Relaxed structures: GeC

One point defect at a time was put into GeC: C vacancy (site 1 of 2); C vacancy (site 2 of 2); Ge vacancy (site 2 of 2). The perfect cell has 32 atoms. Its lattice was held, and the atoms relaxed.

A neutral C vacancy (site 2 of 2) in GeC (P2/m), 32-atom cell, spin-polarized, relaxed in rVV10:
31
Lattice="-2.8103 0 6.5479 5.8874 6.6849 -0.3976 -5.8874 6.6849 0.3976" pbc="T T T"
C 5.008 6.685 1.061
C 3.657 6.685 1.154
C -0.858 3.336 1.549
C -0.858 10.034 1.549
C -2.211 3.334 1.636
C -2.2 6.685 1.62
C -0.844 6.685 1.56
C -2.211 10.035 1.636
Ge 2.697 5.026 1.703
Ge 2.697 8.344 1.703
Ge 0.169 1.647 1.857
Ge 0.195 5.005 1.883
Ge 0.195 8.365 1.883
Ge 0.169 11.723 1.857
Ge -3.215 5.016 2.07
Ge -3.215 8.354 2.07
Ge 0.415 4.982 4.435
Ge 0.415 8.388 4.435
Ge -3.024 4.994 4.648
Ge -3.024 8.376 4.648
Ge -2.922 1.561 4.691
Ge -2.922 11.809 4.691
C -0.613 3.276 4.927
Ge -5.595 5.207 4.857
C -0.616 6.685 4.894
Ge -5.595 8.163 4.857
C -0.613 10.094 4.927
C -1.946 3.317 5.011
C -1.958 6.685 4.968
C -1.946 10.053 5.011
C -7.695 6.685 5.647

A neutral C vacancy (site 2 of 2) in GeC (P2/m), 32-atom cell, spin-polarized, relaxed in r2SCAN+D3(BJ) (doubtful):
31
Lattice="-2.6169 0 6.3698 5.7778 6.5832 -0.26 -5.7778 6.5832 0.26" pbc="T T T"
C 5.043 6.583 1.083
C 3.693 6.583 1.154
C -0.727 3.289 1.526
C -0.727 9.877 1.526
C -2.079 3.291 1.59
C -2.077 6.583 1.633
C -0.724 6.583 1.579
C -2.079 9.876 1.59
Ge 2.736 4.964 1.702
Ge 2.736 8.203 1.702
Ge 0.269 1.618 1.795
Ge 0.269 11.549 1.795
Ge 0.296 4.928 1.897
Ge 0.296 8.238 1.897
Ge -3.068 4.932 2.037
Ge -3.068 8.235 2.037
Ge 0.446 4.932 4.4
Ge 0.446 8.234 4.4
Ge -2.757 1.469 4.476
Ge -2.757 11.698 4.476
Ge -3.001 4.933 4.554
Ge -5.581 5.114 4.593
Ge -5.581 8.053 4.593
Ge -3.001 8.233 4.554
C -0.593 3.252 4.831
C -0.591 6.583 4.814
C -0.593 9.915 4.831
C -1.927 3.254 4.891
C -1.932 6.583 4.882
C -1.927 9.913 4.891
C -7.038 6.583 5.097

A neutral Ge vacancy (site 2 of 2) in GeC (P2/m), 32-atom cell, relaxed in rVV10 (doubtful: the cell, or its vacuum, may be too small for this result):
31
Lattice="-2.8103 0 6.5479 5.8874 6.6849 -0.3976 -5.8874 6.6849 0.3976" pbc="T T T"
C 5.094 6.701 1.192
Ge -3.222 8.356 1.22
C 3.747 6.683 1.286
C -0.825 6.678 1.532
C -0.825 10.035 1.532
C -0.793 3.327 1.589
C -2.177 6.7 1.623
C -2.177 10.012 1.623
C -2.14 3.344 1.683
Ge 0.228 8.356 1.67
Ge 2.745 8.356 1.737
Ge 2.74 4.992 1.762
Ge 0.342 1.671 1.916
Ge 0.23 5.026 1.909
Ge 0.23 11.686 1.909
Ge -3.147 5.035 2.159
Ge 0.272 8.356 4.345
Ge 0.327 4.984 4.429
Ge -3.095 1.671 4.685
Ge -3.077 5.063 4.711
Ge -3.077 11.649 4.711
C -0.713 3.329 4.846
Ge -5.561 5.043 4.827
C -2.036 3.353 4.995
C -0.675 6.693 5.003
C -0.675 10.02 5.003
Ge -5.289 8.356 5.123
C -1.941 6.565 5.218
C -6.6 6.699 5.243
C -1.941 10.147 5.218
C -7.923 6.674 5.393

A neutral Ge vacancy (site 2 of 2) in GeC (P2/m), 32-atom cell, relaxed in r2SCAN+D3(BJ) (doubtful):
31
Lattice="-2.6169 0 6.3698 5.7778 6.5832 -0.26 -5.7778 6.5832 0.26" pbc="T T T"
Ge -2.956 8.229 1.057
C 3.809 6.591 1.38
C -2.002 6.585 1.512
C -0.655 6.578 1.468
C -2.002 9.873 1.512
C -0.655 9.881 1.468
C -1.969 3.284 1.64
C -0.619 3.276 1.584
Ge 0.352 8.229 1.722
Ge 0.501 1.646 1.846
Ge 2.815 4.918 1.805
C -6.397 6.599 1.844
Ge 2.806 8.229 1.773
Ge 0.363 4.958 1.889
Ge 0.363 11.5 1.889
Ge -2.963 4.957 2.065
Ge 0.337 4.933 4.347
Ge 0.314 8.229 4.307
Ge -3.026 1.646 4.529
Ge -5.441 4.942 4.607
Ge -3.007 5.016 4.561
C 3.743 6.557 4.625
Ge -3.007 11.442 4.561
C -0.715 3.307 4.715
C -2.035 3.318 4.885
C -0.643 6.608 4.897
Ge -5.356 8.229 4.871
C -0.643 9.85 4.897
C -6.493 6.567 4.975
C -1.918 6.518 5.085
C -1.918 9.94 5.085
